Crystal record: Au4Pb (I4/mmm)

Au4Pb was modelled from Au4Si (I-42m) by replacing Si by Pb.

The geometry is from r2SCAN (VASP, 500 eV cutoff) under symmetry constraints. Single-point runs followed with RPA@r2SCAN (VASP). Values from PBEsol (VASP) follow a separate relaxation.

Computing times, on virtual CPUs of a shared Intel Xeon server
Method | k-points | One run
r2SCAN (VASP) | 10×10×10 | not given
r2SCAN (GPAW) | 10×10×10 | 3 min on 8 CPUs
PBEsol (VASP) | 10×10×10 | not given
v2-sregTM (VASP) | 10×10×10 | not given
r2SCAN+rVV10 (VASP) | 10×10×10 | not given
HSE06 (VASP) | 8×8×8 | not given
RPA@r2SCAN (VASP) | n/a | not given
One run is the wall time to compute the 5-atom cell from scratch, at fixed geometry with those k-points, plus any analysis of its bands, orbitals and charges, which differs between methods. HSE06 (VASP) takes its exact exchange from every second k-point along each axis. The RPA's time for a cell covers about twenty starts of its program, on the primitive cell and several k-meshes, which count as one run.

An atom moved by 0.8 Å as the cell relaxed, so its bonds may not be those that it was built with. The cell's proportions changed by 31% as it relaxed. A machine-learned potential finds that this structure, once disturbed, distorts and gains at least 171 meV per atom. The RPA's numerical error is about 5 meV per atom in a crystal with a clear gap and 15 in one without, or at times three times that, so it doesn't resolve smaller differences. The density of states is a broadened average over interpolated bands, and can be 20% or more from the value at the Fermi level itself.

data_Au4Pb
_symmetry_space_group_name_H-M 'I4/mmm'
_symmetry_Int_Tables_number 139
_cell_length_a 6.857
_cell_length_b 6.857
_cell_length_c 5.149
_cell_angle_alpha 90
_cell_angle_beta 90
_cell_angle_gamma 90
loop_
_atom_site_label
_atom_site_fract_x
_atom_site_fract_y
_atom_site_fract_z
Pb1 0 0 0
Au1 0.2962 0.2962 0

At 0 K, the machine-learned potential PET-OMat-S finds a vibration that is very soft or unstable. In r2SCAN it is unstable against its elements.

Method | Formation energy (eV/atom) | Volume per atom (Å³) | Density of states at E_F (states/eV per atom)
r2SCAN | 0.198 | 24.21 | 0.31
PBEsol | 0.279 | 23.40 | 0.33
RPA@r2SCAN | 0.297 | n/a | n/a

It has no band gap in r2SCAN, and the states at the Fermi level are mainly Au d and Au s. It has none in HSE06 either.